Relaxed structures from a DFT study of C on Zn's site in ZnTe (F-43m)

They can include metastable forms and reference structures, such as a clean host or a free molecule. Learned potentials proposed many of the starting structures, and made any amorphous part.

A periodic cell (CTe27Zn26, charge -2, net moment 2 μB), relaxed in r2SCAN+rVV10 with forces of up to 0.15 eV/Å left:
54
Lattice="9.1221 0 -9.1221 0 9.1221 -9.1221 9.1221 9.1221 0" pbc="T T T"
Te 10.438 10.519 -16.841
Te 16.433 16.794 -16.806
Te 13.588 13.644 -16.745
Zn 12.084 9.28 -15.26
Zn 15.224 12.265 -15.17
Te 16.844 13.803 -13.843
Te 10.642 7.668 -13.681
Te 7.577 10.702 -13.679
Te 13.692 10.675 -13.713
Te 10.605 13.715 -13.675
Te 13.634 16.746 -13.689
Zn 15.256 15.173 -12.303
Zn 12.091 6.083 -12.176
Zn 9.057 9.137 -12.177
Zn 12.163 12.19 -12.2
Zn 18.031 12.171 -12.175
Zn 15.234 9.251 -12.109
Zn 9.163 15.284 -12.083
Zn 12.045 18.131 -12.089
Te 10.581 4.535 -10.678
Te 7.546 7.601 -10.663
Te 13.619 7.622 -10.708
Te 10.611 10.648 -10.679
Te 13.74 13.68 -10.723
Te 4.479 10.635 -10.64
Te 7.566 13.699 -10.627
Te 16.827 10.545 -10.538
Te 10.513 16.763 -10.412
Zn 9.087 6.075 -9.153
Zn 15.062 6.053 -9.164
Zn 15.255 12.123 -9.221
Zn 12.19 15.167 -9.213
Zn 12.003 2.977 -9.054
Zn 6.01 9.128 -9.122
Zn 12.136 9.133 -9.136
Zn 9.081 12.157 -9.126
C 9.405 16.734 -8.265
Te 10.753 13.537 -7.663
Te 7.562 4.566 -7.609
Te 4.498 7.599 -7.588
Te 10.595 7.609 -7.622
Te 7.556 10.637 -7.606
Te 13.656 10.666 -7.632
Zn 0.473 6.487 -6.62
Zn 9.183 3.039 -6.155
Zn 6.068 6.122 -6.08
Zn 12.134 6.102 -6.095
Zn 9.095 9.145 -6.062
Zn 6.005 0.094 -6.022
Zn 12.161 12.092 -6.021
Te 4.537 4.565 -4.556
Te 7.577 7.613 -4.526
Te 10.594 10.629 -4.51
Zn 6.034 3.05 -2.997

A periodic cell (CTe64Zn63, charge -1, net moment 1 μB), relaxed in r2SCAN+rVV10:
128
Lattice="-12.1628 0 12.1628 0 12.1628 12.1628 -12.1628 12.1628 0" pbc="T T T"
Zn -2.975 2.977 0.022
Zn -15.181 12.158 3.051
Te -10.641 10.664 4.539
Te -4.564 4.566 4.562
Te -7.612 7.611 4.553
Te -13.669 13.704 4.555
Zn -3.03 3.043 6.075
Zn -6.091 6.097 6.077
Zn -15.201 9.112 6.087
Zn -9.152 9.136 6.061
Zn -12.171 12.167 6.06
Zn -6.097 12.157 6.066
Te -7.605 4.564 7.602
Te -10.65 7.59 7.599
Te -4.561 7.606 7.603
Te -13.681 10.642 7.604
Te -7.614 10.635 7.598
Te -16.724 13.688 7.602
Te -10.644 13.683 7.598
Te -13.684 16.733 7.606
Zn -15.19 6.054 9.134
Zn -9.143 6.063 9.135
Zn -18.234 9.111 9.122
Zn -12.167 9.118 9.12
Zn -6.084 9.131 9.129
Zn -15.206 12.162 9.12
Zn -9.124 12.169 9.119
Zn -18.251 15.203 9.133
Zn -12.158 15.21 9.118
Zn -15.186 18.271 9.139
Zn -12.144 2.968 9.191
Zn -21.273 12.144 9.152
Te -13.678 7.592 10.646
Te -7.607 7.592 10.642
Te -16.721 10.642 10.645
Te -10.64 10.636 10.645
Te -4.558 10.639 10.641
Te -13.679 13.683 10.644
Te -7.599 13.68 10.647
Te -16.719 16.731 10.64
Te -10.644 16.732 10.642
Te -13.681 19.804 10.646
Te -10.625 4.531 10.67
Te -19.77 13.7 10.656
C -0.688 11.458 11.487
Zn -12.164 6.054 12.163
Zn -15.205 9.117 12.158
Zn -9.122 9.113 12.169
Zn -18.264 12.165 12.157
Zn -12.164 12.159 12.162
Zn -6.068 12.155 12.162
Zn -15.205 15.209 12.165
Zn -9.124 15.209 12.156
Zn -18.264 18.225 12.171
Zn -12.173 18.274 12.151
Zn -15.209 21.305 12.205
Zn -21.344 15.125 12.269
Te -22.932 13.551 13.555
Te -13.683 22.884 13.608
Te -13.655 4.534 13.705
Te -16.723 7.592 13.678
Te -10.639 7.588 13.687
Te -13.681 10.635 13.686
Te -7.601 10.638 13.685
Te -19.782 10.662 13.686
Te -16.722 13.682 13.681
Te -10.642 13.679 13.681
Te -4.562 13.675 13.697
Te -19.77 16.703 13.691
Te -13.68 16.73 13.681
Te -7.607 16.731 13.68
Te -16.742 19.748 13.685
Te -10.654 19.798 13.668
Zn -21.351 12.258 15.135
Zn -24.218 15.127 15.143
Zn -15.191 6.065 15.188
Zn -18.261 9.134 15.179
Zn -12.157 9.112 15.205
Zn -15.205 12.167 15.204
Zn -9.12 12.16 15.207
Zn -18.247 15.202 15.213
Zn -12.168 15.207 15.202
Zn -6.084 15.209 15.197
Zn -21.274 18.231 15.212
Zn -15.207 18.25 15.207
Zn -9.146 18.273 15.181
Zn -18.24 21.281 15.21
Zn -12.193 21.356 15.156
Te -13.682 7.591 16.723
Te -16.725 10.633 16.716
Te -10.642 10.638 16.726
Te -19.771 13.676 16.716
Te -13.677 13.68 16.728
Te -7.6 13.683 16.728
Te -22.796 16.705 16.717
Te -16.713 16.716 16.73
Te -10.646 16.731 16.72
Te -19.757 19.759 16.733
Te -13.675 19.777 16.711
Te -16.715 22.801 16.73
Zn -15.194 9.13 18.248
Zn -21.272 15.204 18.24
Zn -9.133 15.206 18.247
Zn -24.312 18.227 18.227
Zn -18.235 18.235 18.248
Zn -21.278 21.282 18.249
Zn -18.24 24.315 18.247
Zn -12.165 12.155 18.262
Zn -15.201 15.197 18.257
Zn -12.186 18.233 18.253
Te -22.801 19.749 19.75
Te -13.685 10.638 19.774
Te -16.735 13.666 19.754
Te -10.626 13.667 19.77
Te -19.754 16.718 19.773
Te -13.662 16.674 19.803
Te -16.709 19.742 19.776
Te -19.753 22.799 19.772
Zn -15.197 12.185 21.296
Zn -18.231 15.198 21.287
Zn -21.277 18.251 21.281
Zn -24.279 21.307 21.287
Te -16.686 16.677 22.825
Te -19.764 19.77 22.811
Te -22.87 22.873 22.818
Te -13.615 13.533 22.886
Zn -18.23 18.23 24.307
Zn -21.316 21.347 24.291

A periodic cell (CTe27Zn26, charge -1, net moment 1 μB), relaxed in r2SCAN+rVV10:
54
Lattice="9.1221 0 -9.1221 0 9.1221 -9.1221 9.1221 9.1221 0" pbc="T T T"
Te 10.49 10.597 -16.873
Te 16.831 16.724 -16.84
Te 13.671 13.738 -16.733
Zn 12.052 9.246 -15.315
Zn 15.169 12.21 -15.203
Zn 18.24 15.206 -15.205
Te 10.63 7.637 -13.72
Te 7.624 10.688 -13.707
Te 13.638 10.661 -13.73
Te 10.633 13.74 -13.69
Te 16.7 13.697 -13.674
Te 13.665 16.809 -13.699
Zn 6.062 6.136 -12.191
Zn 12.139 6.134 -12.177
Zn 9.122 9.151 -12.182
Zn 12.164 12.208 -12.2
Zn 15.228 9.289 -12.137
Zn 18.134 12.149 -12.084
Te 10.627 4.587 -10.668
Te 7.587 7.639 -10.657
Te 13.69 7.642 -10.683
Te 10.644 10.672 -10.661
Te 7.582 13.67 -10.658
Te 13.704 13.69 -10.675
Te 4.535 10.686 -10.617
Te 16.832 10.532 -10.532
Te 10.531 16.72 -10.512
Zn 15.285 12.148 -9.225
Zn 3.065 6.075 -9.138
Zn 9.105 6.1 -9.139
Zn 12.171 9.145 -9.144
Zn 6.062 9.151 -9.119
Zn 9.127 12.188 -9.118
Zn 12.076 3.066 -9.045
C 9.812 16.716 -8.408
Te 7.578 4.588 -7.613
Te 4.529 7.634 -7.609
Te 10.621 7.639 -7.622
Te 7.586 10.671 -7.601
Te 13.69 10.678 -7.648
Te 10.662 13.668 -7.593
Zn 9.2 3.068 -6.163
Zn 6.114 0.088 -6.13
Zn 3.043 3.032 -6.075
Zn 6.072 6.135 -6.096
Zn 12.156 6.144 -6.087
Zn 9.1 9.145 -6.07
Te 4.547 4.586 -4.573
Te 7.568 7.641 -4.544
Te 10.595 10.675 -4.548
Zn 6.056 3.048 -3.063
Zn 2.985 0.082 -2.999
Zn 9.091 6.115 -3.029
Zn 6.078 6.114 -0.039

A periodic cell (CTe27Zn26, charge -1, net moment 1 μB), relaxed in r2SCAN+rVV10 with forces of up to 0.19 eV/Å left:
54
Lattice="9.1221 0 -9.1221 0 9.1221 -9.1221 9.1221 9.1221 0" pbc="T T T"
Zn 12.124 12.155 -18.207
Zn 15.24 15.251 -18.132
Te 10.495 10.56 -16.899
Te 16.801 16.814 -16.801
Te 13.662 13.66 -16.709
Zn 15.167 12.15 -15.174
Zn 12.139 15.168 -15.175
Zn 18.121 15.238 -15.243
Zn 15.224 18.125 -15.237
Te 10.604 7.575 -13.706
Te 7.558 10.598 -13.685
Te 13.65 10.576 -13.692
Te 10.587 13.619 -13.698
Te 16.701 13.653 -13.664
Te 13.656 16.69 -13.667
Zn 9.108 9.111 -12.172
Zn 12.138 12.131 -12.177
Zn 15.172 15.173 -12.152
Zn 9.069 3.039 -12.098
Zn 12.153 6.119 -12.15
Zn 15.253 9.151 -12.077
Zn 6.093 12.157 -12.131
Zn 9.153 15.213 -12.097
Zn 12.144 18.19 -12.107
Te 10.641 4.571 -10.639
Te 7.578 7.578 -10.639
Te 13.691 7.591 -10.606
Te 4.541 10.636 -10.625
Te 10.62 10.614 -10.625
Te 13.663 13.619 -10.631
Te 7.589 13.683 -10.601
Te 10.638 16.728 -10.558
Te 16.81 10.622 -10.484
Zn 9.111 6.079 -9.112
Zn 6.064 9.123 -9.115
Zn 12.159 9.119 -9.094
Zn 15.165 12.128 -9.083
Zn 9.111 12.162 -9.093
Zn 12.127 15.154 -9.125
Te 7.558 4.566 -7.587
Te 4.543 7.562 -7.611
Te 10.622 7.583 -7.573
Te 7.585 10.616 -7.571
Te 10.615 13.663 -7.556
Te 13.656 10.612 -7.539
Zn 2.958 9.103 -6.165
Zn 9.063 2.981 -6.126
Zn 3.007 3.026 -6.027
Zn 6.07 6.101 -6.039
Zn 9.123 9.129 -6.034
Te 4.554 4.549 -4.529
Te 7.606 7.588 -4.51
Te 10.623 10.623 -4.485
C 0.736 0.707 -0.773

A periodic cell (CTe27Zn26, charge +2), relaxed in HSE06:
54
Lattice="9.1221 0 -9.1221 0 9.1221 -9.1221 9.1221 9.1221 0" pbc="T T T"
Te 10.415 10.421 -16.947
Te 16.932 16.939 -16.932
Te 13.69 13.687 -16.73
Te 10.641 7.606 -13.66
Te 7.615 10.633 -13.654
Te 13.684 10.634 -13.681
Te 10.637 13.69 -13.671
Te 16.73 13.687 -13.691
Te 13.683 16.73 -13.683
Zn 6.082 6.089 -12.161
Zn 12.161 12.165 -12.155
Zn 9.126 9.12 -12.126
Te 10.634 4.58 -10.633
Te 7.596 7.594 -10.646
Te 13.662 7.604 -10.643
Te 4.586 10.632 -10.625
Te 10.645 10.642 -10.646
Te 7.606 13.65 -10.638
Te 13.678 13.685 -10.635
Te 16.947 10.424 -10.42
Te 10.436 16.94 -10.431
Zn 9.122 6.121 -9.12
Zn 6.116 9.12 -9.115
Zn 12.13 9.118 -9.128
Zn 9.122 12.132 -9.122
C 9.119 18.219 -9.124
Zn 6.086 3.042 -9.042
Zn 3.034 6.091 -9.039
Te 7.611 4.58 -7.609
Te 4.581 7.606 -7.601
Te 10.647 7.593 -7.598
Te 7.598 10.642 -7.598
Te 13.656 10.63 -7.618
Te 10.636 13.649 -7.608
Zn 6.078 0.096 -6.076
Zn 3.052 3.048 -6.074
Zn 9.044 3.048 -6.075
Zn 0.081 6.094 -6.09
Zn 6.07 6.072 -6.07
Zn 12.164 6.091 -6.08
Zn 3.027 9.06 -6.091
Zn 9.118 9.118 -6.115
Zn 6.087 12.165 -6.084
Te 4.559 4.551 -4.561
Te 7.602 7.603 -4.583
Te 10.628 10.631 -4.59
Zn 3.051 6.072 -3.05
Zn 3.047 0.097 -3.044
Zn 0.083 3.047 -3.043
Zn 6.071 3.049 -3.047
Zn 9.045 6.098 -3.025
Zn 6.098 9.058 -3.026
Zn 3.037 3.042 -0.073
Zn 6.093 6.094 -0.078

A periodic cell (CTe27Zn26, charge +1, net moment 1 μB), relaxed in HSE06:
54
Lattice="9.1221 0 -9.1221 0 9.1221 -9.1221 9.1221 9.1221 0" pbc="T T T"
Te 10.452 10.466 -16.913
Te 16.861 16.889 -16.859
Te 13.673 13.67 -16.733
Zn 15.199 12.168 -15.199
Zn 12.164 15.204 -15.202
Te 10.633 7.602 -13.677
Te 7.602 10.635 -13.668
Te 13.681 10.624 -13.684
Te 10.634 13.67 -13.69
Te 16.731 13.672 -13.676
Te 13.683 16.722 -13.683
Zn 6.083 6.082 -12.161
Zn 12.168 12.168 -12.165
Zn 9.125 9.127 -12.143
Te 10.64 4.577 -10.641
Te 7.598 7.597 -10.645
Te 13.679 7.603 -10.635
Te 4.576 10.635 -10.641
Te 10.645 10.645 -10.645
Te 7.611 13.685 -10.633
Te 13.691 13.671 -10.633
Te 16.907 10.476 -10.457
Te 10.51 16.888 -10.501
Zn 6.107 3.02 -9.073
Zn 3.021 6.109 -9.103
Zn 9.123 6.108 -9.12
Zn 6.1 9.127 -9.117
Zn 12.146 9.126 -9.124
Zn 9.123 12.154 -9.121
C 9.12 18.232 -9.124
Te 7.603 4.577 -7.603
Te 4.567 7.602 -7.608
Te 10.647 7.596 -7.597
Te 7.599 10.645 -7.598
Te 13.669 10.634 -7.604
Te 10.633 13.683 -7.61
Zn 6.094 0.035 -6.091
Zn 9.071 3.021 -6.102
Zn 3.04 3.057 -6.082
Zn 0.016 6.111 -6.103
Zn 6.074 6.089 -6.068
Zn 3.008 9.089 -6.113
Zn 9.121 9.126 -6.097
Te 4.56 4.556 -4.561
Te 7.611 7.603 -4.564
Te 10.641 10.634 -4.574
Zn 3.031 0.035 -3.027
Zn 0.048 3.022 -3.017
Zn 6.084 3.06 -3.036
Zn 3.051 6.089 -3.048
Zn 9.111 6.113 -3.014
Zn 6.116 9.096 -3.006
Zn 3.015 3.018 -0.049
Zn 6.105 6.112 -0.013

A periodic cell (CTe27Zn26), relaxed in HSE06:
54
Lattice="9.1221 0 -9.1221 0 9.1221 -9.1221 9.1221 9.1221 0" pbc="T T T"
Zn 15.226 15.239 -18.209
Te 10.46 10.499 -16.911
Te 16.768 16.84 -16.759
Te 13.659 13.654 -16.738
Zn 15.189 12.169 -15.19
Zn 12.162 15.194 -15.205
Zn 18.213 15.238 -15.218
Te 10.629 7.602 -13.684
Te 7.59 10.644 -13.674
Te 13.679 10.604 -13.687
Te 10.631 13.653 -13.708
Te 16.731 13.66 -13.663
Te 13.683 16.707 -13.683
Zn 6.084 6.076 -12.159
Zn 12.172 6.103 -12.165
Zn 3.05 9.125 -12.165
Zn 9.122 9.135 -12.157
Zn 12.176 12.168 -12.176
Zn 15.26 9.128 -12.105
Zn 9.164 15.239 -12.137
Te 4.574 10.646 -10.653
Te 10.642 4.574 -10.646
Te 7.599 7.602 -10.644
Te 13.688 7.604 -10.627
Te 10.643 10.649 -10.643
Te 7.616 13.71 -10.629
Te 13.703 13.66 -10.634
Te 10.615 16.84 -10.591
Te 16.89 10.528 -10.47
Zn 6.116 3.011 -9.102
Zn 9.122 6.096 -9.12
Zn 6.087 9.136 -9.12
Zn 12.159 9.134 -9.119
Zn 9.125 12.175 -9.117
Zn 12.15 15.236 -9.147
C 9.111 18.175 -9.133
Te 7.596 4.574 -7.6
Te 4.562 7.602 -7.612
Te 10.643 7.601 -7.599
Te 7.602 10.649 -7.597
Te 13.672 10.645 -7.592
Te 10.634 13.709 -7.608
Zn 6.075 0.002 -6.076
Zn 9.096 3.002 -6.125
Zn 3.032 3.07 -6.086
Zn 6.08 6.103 -6.068
Zn 2.982 9.12 -6.139
Zn 9.125 9.134 -6.081
Te 4.562 4.567 -4.559
Te 7.619 7.603 -4.551
Te 10.652 10.643 -4.566
Zn 0.018 3.009 -3.003
Zn 6.096 3.074 -3.028
Zn 2.997 3.004 -0.026

A periodic cell (CTe27Zn26, charge -1, net moment 1 μB), relaxed in HSE06:
54
Lattice="9.1221 0 -9.1221 0 9.1221 -9.1221 9.1221 9.1221 0" pbc="T T T"
Zn 12.114 12.112 -18.117
Te 10.504 10.516 -16.86
Te 16.723 16.831 -16.799
Te 13.691 13.682 -16.703
Zn 12.107 9.252 -15.26
Zn 9.088 6.171 -15.23
Zn 6.122 9.14 -15.168
Zn 9.255 12.118 -15.248
Zn 15.223 12.201 -15.159
Zn 12.204 15.22 -15.162
Te 10.65 7.642 -13.695
Te 13.694 10.648 -13.67
Te 7.634 10.692 -13.673
Te 10.665 13.689 -13.668
Te 16.78 13.677 -13.635
Te 13.735 16.73 -13.639
Zn 12.138 6.109 -12.156
Zn 9.137 9.158 -12.157
Zn 9.173 15.251 -12.154
Zn 6.129 6.081 -12.12
Zn 3.082 9.128 -12.119
Zn 15.225 9.164 -12.133
Zn 6.102 12.203 -12.141
Zn 12.208 12.203 -12.141
Te 10.673 4.547 -10.605
Te 7.636 7.623 -10.61
Te 13.674 7.611 -10.639
Te 4.573 10.689 -10.611
Te 10.66 10.672 -10.625
Te 7.612 13.735 -10.63
Te 13.739 13.677 -10.589
Te 10.583 16.828 -10.627
Te 16.835 10.459 -10.513
Zn 3.028 6.166 -9.157
Zn 6.162 2.991 -9.087
Zn 9.145 6.079 -9.097
Zn 15.197 6.12 -9.078
Zn 12.176 9.144 -9.104
Zn 6.088 9.156 -9.105
Zn 9.127 12.211 -9.114
Te 7.639 4.551 -7.564
Te 4.554 7.641 -7.587
Te 10.667 7.604 -7.575
Te 7.618 10.669 -7.582
Te 13.69 10.653 -7.567
Te 10.645 13.739 -7.603
Zn 3.037 3.089 -6.078
Zn 6.09 6.112 -6.095
Zn 9.137 9.142 -6.062
Te 4.567 4.59 -4.552
Te 7.607 7.614 -4.556
Te 10.676 10.646 -4.545
Zn 0.028 2.981 -2.956
C 8.473 8.413 -0.638

A periodic cell (CTe27Zn26, charge -2, net moment 2 μB), relaxed in HSE06:
54
Lattice="9.1221 0 -9.1221 0 9.1221 -9.1221 9.1221 9.1221 0" pbc="T T T"
Zn 12.093 12.128 -18.152
Zn 15.223 15.297 -18.104
Te 10.475 10.495 -16.934
Te 13.637 13.71 -16.687
Te 16.735 16.866 -16.713
Zn 12.038 9.241 -15.289
Zn 9.2 12.078 -15.323
Zn 15.156 12.201 -15.157
Zn 18.102 15.276 -15.2
Zn 15.154 18.158 -15.149
Te 10.617 7.616 -13.697
Te 13.648 10.608 -13.684
Te 7.587 10.667 -13.717
Te 10.606 13.654 -13.708
Te 16.683 13.692 -13.622
Te 13.58 16.78 -13.565
Zn 9.096 9.151 -12.185
Zn 12.148 12.168 -12.17
Zn 6.028 6.107 -12.127
Zn 12.147 6.135 -12.14
Zn 15.261 9.25 -12.069
Zn 18.154 12.117 -12.073
C 1.912 8.871 -10.742
Te 10.638 4.564 -10.642
Te 7.586 7.622 -10.629
Te 13.698 7.623 -10.621
Te 10.612 10.653 -10.622
Te 4.681 10.841 -10.619
Te 13.683 13.633 -10.613
Te 7.569 13.728 -10.59
Te 16.897 10.487 -10.486
Te 10.079 16.348 -10.089
Zn 15.299 12.067 -9.194
Zn 9.107 6.07 -9.118
Zn 12.171 9.149 -9.104
Zn 6.035 9.164 -9.138
Zn 9.088 12.189 -9.093
Zn 12.128 15.103 -9.093
Te 7.578 4.553 -7.6
Te 4.487 7.626 -7.64
Te 10.616 7.619 -7.594
Te 7.557 10.652 -7.571
Te 13.701 10.65 -7.581
Te 10.58 13.666 -7.513
Zn 3.054 3.073 -6.096
Zn 6.064 6.156 -6.129
Zn 9.114 9.157 -6.052
Zn 12.142 6.125 -6.032
Te 4.56 4.623 -4.577
Te 10.608 10.754 -4.611
Te 7.578 7.627 -4.541
Zn 6.16 3.149 -3.079
Zn 9.103 6.059 -3.07
Zn 3.098 0.306 -3.029

A periodic cell (CTe27Zn26, charge -3, net moment 1 μB), relaxed in HSE06:
54
Lattice="9.1221 0 -9.1221 0 9.1221 -9.1221 9.1221 9.1221 0" pbc="T T T"
Zn 12.13 12.157 -18.142
Te 10.465 10.572 -16.86
Te 13.687 13.692 -16.676
Te 16.721 16.838 -16.661
Zn 12.005 9.222 -15.263
Zn 15.24 12.277 -15.072
Zn 17.938 15.175 -15.1
Te 10.567 7.575 -13.7
Te 13.604 10.648 -13.705
Te 7.568 10.685 -13.696
Te 10.585 13.729 -13.686
Te 13.697 16.701 -13.668
Te 16.858 13.484 -13.438
Zn 9.084 9.137 -12.182
Zn 12.122 12.2 -12.17
Zn 15.267 15.133 -12.237
Zn 12.046 6.022 -12.144
Zn 15.148 9.212 -12.12
Te 10.547 4.387 -10.68
Te 13.599 7.558 -10.654
Te 4.651 10.797 -10.652
Te 13.605 13.763 -10.658
Te 7.577 7.596 -10.637
Te 10.586 10.673 -10.634
Te 7.564 13.764 -10.6
Te 16.536 10.432 -10.34
Te 10.082 16.662 -10.136
Zn 9.112 5.998 -9.167
Zn 15.135 12.221 -9.172
Zn 12.043 15.283 -9.179
Zn 12.141 9.141 -9.128
Zn 6.061 9.196 -9.145
Zn 9.078 12.223 -9.082
Zn 15.201 6.212 -8.992
Te 7.537 4.589 -7.585
Te 10.597 7.58 -7.636
Te 4.487 7.672 -7.637
Te 7.565 10.674 -7.566
Te 13.624 10.691 -7.605
Te 10.549 13.786 -7.575
Zn 12.123 12.279 -6.166
Zn 9.154 3.019 -6.147
Zn 12.15 6.113 -6.082
Zn 6.058 6.21 -6.096
Zn 15.147 9.115 -6.089
Zn 9.169 9.195 -6.068
Te 10.669 10.78 -4.686
Te 4.548 4.631 -4.595
Te 7.594 7.681 -4.539
Zn 3.184 0.132 -3.184
Zn 6.127 3.162 -3.051
Zn 9.136 6.158 -2.989
Zn 0.692 1.75 -2.02
C 10.871 9.209 -1.904

A periodic cell (CTe27Zn26, charge -4), relaxed in HSE06:
54
Lattice="9.1221 0 -9.1221 0 9.1221 -9.1221 9.1221 9.1221 0" pbc="T T T"
Zn 15.171 15.293 -18.093
Te 10.43 10.527 -16.85
Te 13.611 13.617 -16.746
Te 16.689 16.829 -16.669
Zn 12.011 9.234 -15.258
Zn 9.19 12.12 -15.251
Zn 15.209 12.295 -15.108
Zn 17.945 15.188 -15.11
Te 10.575 7.575 -13.691
Te 7.569 10.695 -13.689
Te 13.613 10.651 -13.692
Te 10.588 13.739 -13.679
Te 13.677 16.689 -13.698
Te 16.836 13.489 -13.469
Zn 15.257 15.147 -12.255
Zn 9.082 9.139 -12.183
Zn 12.133 12.218 -12.169
Zn 12.044 6.011 -12.121
Zn 15.164 9.219 -12.095
Zn 9.184 15.304 -12.053
C 1.864 9.274 -10.827
Te 10.514 4.377 -10.721
Te 4.665 10.757 -10.726
Te 7.579 7.591 -10.639
Te 13.602 7.561 -10.644
Te 10.588 10.683 -10.634
Te 7.568 13.775 -10.586
Te 13.602 13.791 -10.65
Te 16.533 10.469 -10.328
Te 10.104 16.71 -10.124
Zn 9.134 5.99 -9.179
Zn 6.051 9.216 -9.163
Zn 15.139 12.262 -9.162
Zn 12.027 15.328 -9.177
Zn 12.146 9.153 -9.123
Zn 2.942 12.003 -9.144
Zn 9.071 12.233 -9.076
Te 7.562 4.603 -7.562
Te 10.595 7.59 -7.637
Te 4.505 7.686 -7.627
Te 7.562 10.675 -7.57
Te 13.627 10.718 -7.609
Te 10.543 13.8 -7.58
Zn 3 3.195 -6.176
Zn 12.155 6.077 -6.119
Zn 6.083 6.238 -6.077
Zn 15.141 9.131 -6.086
Zn 9.174 9.222 -6.054
Te 10.711 10.787 -4.705
Te 4.568 4.65 -4.588
Te 7.622 7.697 -4.511
Zn 12.207 9.144 -3.163
Zn 6.144 3.17 -3.024
Zn 0.68 1.621 -2.092

A periodic cell (CTe27Zn26, charge +2), relaxed in DD-RSH-CAM:
54
Lattice="9.1221 0 -9.1221 0 9.1221 -9.1221 9.1221 9.1221 0" pbc="T T T"
Te 10.402 10.413 -16.959
Te 16.939 16.954 -16.939
Te 13.692 13.688 -16.732
Te 10.64 7.607 -13.66
Te 7.617 10.632 -13.654
Te 13.685 10.632 -13.681
Te 10.635 13.691 -13.67
Te 16.732 13.688 -13.692
Te 13.683 16.733 -13.683
Zn 6.081 6.087 -12.162
Zn 12.161 12.165 -12.155
Zn 9.126 9.119 -12.125
Te 10.633 4.581 -10.631
Te 7.595 7.593 -10.647
Te 13.662 7.606 -10.643
Te 4.586 10.631 -10.622
Te 10.646 10.642 -10.646
Te 7.607 13.65 -10.637
Te 13.677 13.686 -10.632
Te 16.96 10.418 -10.408
Te 10.431 16.954 -10.424
Zn 6.092 3.035 -9.05
Zn 9.122 6.121 -9.121
Zn 6.117 9.119 -9.115
Zn 12.129 9.117 -9.128
Zn 9.122 12.13 -9.122
C 9.119 18.218 -9.124
Zn 3.028 6.097 -9.045
Te 7.612 4.581 -7.61
Te 4.581 7.609 -7.601
Te 10.648 7.593 -7.597
Te 7.598 10.642 -7.597
Te 13.656 10.629 -7.62
Te 10.635 13.649 -7.608
Zn 6.084 0.089 -6.082
Zn 3.052 3.046 -6.074
Zn 9.052 3.041 -6.083
Zn 0.075 6.1 -6.096
Zn 6.069 6.07 -6.07
Zn 12.165 6.089 -6.079
Zn 3.02 9.066 -6.098
Zn 9.118 9.117 -6.116
Zn 6.087 12.165 -6.084
Te 4.559 4.55 -4.561
Te 7.602 7.604 -4.584
Te 10.627 10.63 -4.591
Zn 3.051 6.07 -3.051
Zn 3.041 0.09 -3.038
Zn 0.075 3.04 -3.036
Zn 6.07 3.047 -3.047
Zn 9.05 6.104 -3.019
Zn 6.105 9.064 -3.019
Zn 3.03 3.035 -0.065
Zn 6.099 6.1 -0.072

A periodic cell (CTe27Zn26, charge +1, net moment 1 μB), relaxed in DD-RSH-CAM:
54
Lattice="9.1221 0 -9.1221 0 9.1221 -9.1221 9.1221 9.1221 0" pbc="T T T"
Te 10.442 10.457 -16.923
Te 16.874 16.901 -16.872
Te 13.673 13.669 -16.738
Zn 15.197 12.168 -15.197
Zn 12.165 15.201 -15.201
Te 10.633 7.604 -13.679
Te 7.604 10.635 -13.669
Te 13.681 10.619 -13.684
Te 10.63 13.67 -13.69
Te 16.735 13.671 -13.676
Te 13.683 16.725 -13.683
Zn 6.082 6.08 -12.162
Zn 12.17 12.168 -12.167
Zn 9.125 9.126 -12.143
Te 10.639 4.575 -10.64
Te 7.596 7.596 -10.646
Te 13.682 7.605 -10.635
Te 4.574 10.635 -10.639
Te 10.647 10.647 -10.646
Te 7.612 13.689 -10.632
Te 13.691 13.671 -10.629
Te 10.497 16.901 -10.488
Te 16.918 10.466 -10.447
Zn 6.112 3.014 -9.08
Zn 3.017 6.113 -9.109
Zn 9.123 6.107 -9.12
Zn 6.1 9.126 -9.117
Zn 12.146 9.124 -9.125
Zn 9.123 12.153 -9.121
C 9.12 18.233 -9.123
Te 7.604 4.575 -7.603
Te 4.564 7.603 -7.607
Te 10.648 7.596 -7.596
Te 7.598 10.647 -7.596
Te 13.671 10.634 -7.606
Te 10.632 13.687 -7.611
Zn 6.098 0.031 -6.096
Zn 9.079 3.015 -6.108
Zn 3.038 3.056 -6.084
Zn 0.011 6.115 -6.107
Zn 6.075 6.089 -6.069
Zn 3.001 9.097 -6.119
Zn 9.12 9.124 -6.097
Te 4.56 4.556 -4.561
Te 7.611 7.604 -4.56
Te 10.639 10.633 -4.572
Zn 3.026 0.03 -3.022
Zn 0.041 3.015 -3.012
Zn 6.085 3.059 -3.035
Zn 3.051 6.089 -3.047
Zn 9.116 6.117 -3.009
Zn 6.122 9.103 -3.001
Zn 3.009 3.012 -0.042
Zn 6.11 6.116 -0.008
